Relaxed structures: In2Se

Hydrostatic pressure was applied to In2Se. The atoms and the lattice relaxed at each pressure.

In2Se (Pnnm), unstable to distortion according to a learned potential, relaxed in r2SCAN (VASP):
{"group": "Pnnm", "cell": {"a": 11.462, "b": 15.414, "c": 3.872}, "sites": [["In", "4g", 0.087, 0.1146, 0], ["In", "4g", 0.1072, 0.6306, 0.5], ["In", "4g", 0.1847, 0.4797, 0], ["In", "4g", 0.2446, 0.2524, 0.5], ["Se", "4g", 0.0695, 0.3212, 0], ["Se", "4g", 0.1577, 0.9203, 0]]}

In2Se (Pnnm), at 2 GPa, relaxed in r2SCAN (VASP):
{"group": "Pnnm", "cell": {"a": 11.29, "b": 15.119, "c": 3.786}, "sites": [["In", "4g", 0.0893, 0.1129, 0], ["In", "4g", 0.1055, 0.6292, 0.5], ["In", "4g", 0.1834, 0.4802, 0], ["In", "4g", 0.2474, 0.2487, 0.5], ["Se", "4g", 0.0707, 0.3197, 0], ["Se", "4g", 0.156, 0.9196, 0]]}

In2Se (Pnnm), at 2 GPa, relaxed in PBEsol (VASP):
{"group": "Pnnm", "cell": {"a": 11.111, "b": 14.952, "c": 3.749}, "sites": [["In", "4g", 0.0968, 0.6221, 0.5], ["In", "4g", 0.0988, 0.1096, 0], ["In", "4g", 0.1829, 0.4755, 0], ["In", "4g", 0.2462, 0.7444, 0], ["Se", "4g", 0.0711, 0.3122, 0], ["Se", "4g", 0.1521, 0.9164, 0]]}

In2Se (Pnnm), at 4 GPa, relaxed in r2SCAN (VASP):
{"group": "Pnnm", "cell": {"a": 11.154, "b": 14.905, "c": 3.727}, "sites": [["In", "4g", 0.0909, 0.1112, 0], ["In", "4g", 0.1041, 0.6278, 0.5], ["In", "4g", 0.1817, 0.4796, 0], ["In", "4g", 0.2486, 0.2459, 0.5], ["Se", "4g", 0.0711, 0.3174, 0], ["Se", "4g", 0.1551, 0.9182, 0]]}

In2Se (Pnnm), at 4 GPa, relaxed in PBEsol (VASP):
{"group": "Pnnm", "cell": {"a": 10.993, "b": 14.743, "c": 3.687}, "sites": [["In", "4g", 0.0892, 0.6174, 0.5], ["In", "4g", 0.1029, 0.1067, 0], ["In", "4g", 0.1849, 0.4736, 0], ["In", "4g", 0.2411, 0.7393, 0], ["Se", "4g", 0.0741, 0.3084, 0], ["Se", "4g", 0.1485, 0.9131, 0]]}

In2Se (Pnnm), at 8 GPa, relaxed in r2SCAN (VASP):
{"group": "Pnnm", "cell": {"a": 11.038, "b": 14.332, "c": 3.645}, "sites": [["In", "4g", 0.0646, 0.6039, 0.5], ["In", "4g", 0.1112, 0.1097, 0], ["In", "4g", 0.2099, 0.4777, 0], ["In", "4g", 0.2215, 0.73, 0], ["Se", "4g", 0.0897, 0.3118, 0], ["Se", "4g", 0.1317, 0.9062, 0]]}

In2Se (Pnnm), at 8 GPa, relaxed in PBEsol (VASP):
{"group": "Pnnm", "cell": {"a": 10.874, "b": 14.302, "c": 3.59}, "sites": [["In", "4g", 0.0634, 0.6038, 0.5], ["In", "4g", 0.1159, 0.1049, 0], ["In", "4g", 0.2038, 0.4738, 0], ["In", "4g", 0.2206, 0.7297, 0], ["Se", "4g", 0.0894, 0.3048, 0], ["Se", "4g", 0.1307, 0.9053, 0]]}
